Relaxed structures: TaNbCS

Films of TaNbCS with (010) faces were cut to different thicknesses. Each has the bulk's composition, and bare surfaces. Indices refer to the conventional cell of the ordered crystal (Imm2). The in-plane lattice was held at the bulk's, and all atoms relaxed.

The (010) surface of TaNbCS (Imm2), 4.7 Å film, relaxed in PBEsol (GPAW):
12
Lattice="3.0412 0 0 0 10.9943 0 0 0 16.1507" pbc="T T F"
Ta 1.521 2.948 6.531
S 1.521 7.345 6.482
Nb 0 10.976 6.657
C 0 4.349 6.795
S 0 1.832 8.075
Nb 1.521 5.339 8.075
Ta 0 8.384 8.075
C 1.521 10.129 8.075
C 0 4.349 9.356
Nb 0 10.976 9.493
Ta 1.521 2.948 9.619
S 1.521 7.345 9.669

The (010) surface of TaNbCS (Imm2), 6.3 Å film, relaxed in PBEsol (GPAW):
16
Lattice="3.0412 0 0 0 10.9943 0 0 0 17.726" pbc="T T F"
S 1.521 7.301 6.276
Ta 1.521 2.878 6.689
Nb 0 0.068 6.768
C 0 4.317 6.889
Ta 0 8.399 7.84
Nb 1.521 5.367 7.965
C 1.521 10.101 7.976
S 0 1.852 8.285
S 1.521 7.35 9.441
C 0 4.603 9.75
Nb 0 10.864 9.761
Ta 1.521 2.902 9.886
C 1.521 9.814 10.837
Nb 1.521 5.565 10.958
Ta 0 8.376 11.037
S 0 1.804 11.45

The (010) surface of TaNbCS (Imm2), 7.9 Å film, relaxed in PBEsol (GPAW):
20
Lattice="3.0412 0 0 0 10.9943 0 0 0 19.3013" pbc="T T F"
S 1.521 7.352 6.421
Ta 1.521 2.952 6.537
Nb 0 10.92 6.682
C 0 4.354 6.858
Ta 0 8.393 8.013
S 0 1.811 8.068
Nb 1.521 5.361 8.056
C 1.521 10.111 8.081
Ta 1.521 2.903 9.651
C 0 4.547 9.651
S 1.521 7.348 9.651
Nb 0 10.89 9.651
S 0 1.811 11.233
Nb 1.521 5.361 11.246
C 1.521 10.111 11.221
Ta 0 8.393 11.288
C 0 4.354 12.444
Nb 0 10.92 12.62
Ta 1.521 2.952 12.765
S 1.521 7.352 12.88

The (010) surface of TaNbCS (Imm2), 9.5 Å film, relaxed in PBEsol (GPAW):
24
Lattice="3.0412 0 0 0 10.9943 0 0 0 20.8766" pbc="T T F"
S 1.521 7.354 6.352
Ta 1.521 2.879 6.59
Nb 0 10.983 6.712
C 0 4.319 6.85
Ta 0 8.408 7.929
Nb 1.521 5.337 7.991
C 1.521 10.118 8.111
S 0 1.821 8.16
S 1.521 7.333 9.545
Ta 1.521 2.919 9.729
C 0 4.56 9.663
Nb 0 10.883 9.721
Ta 0 8.416 11.148
Nb 1.521 5.386 11.155
C 1.521 10.057 11.214
S 0 1.836 11.332
S 1.521 7.319 12.716
C 0 4.621 12.765
Ta 1.521 2.911 12.948
Nb 0 10.834 12.886
C 1.521 9.816 14.027
Nb 1.521 5.486 14.165
Ta 0 8.376 14.287
S 0 1.857 14.525
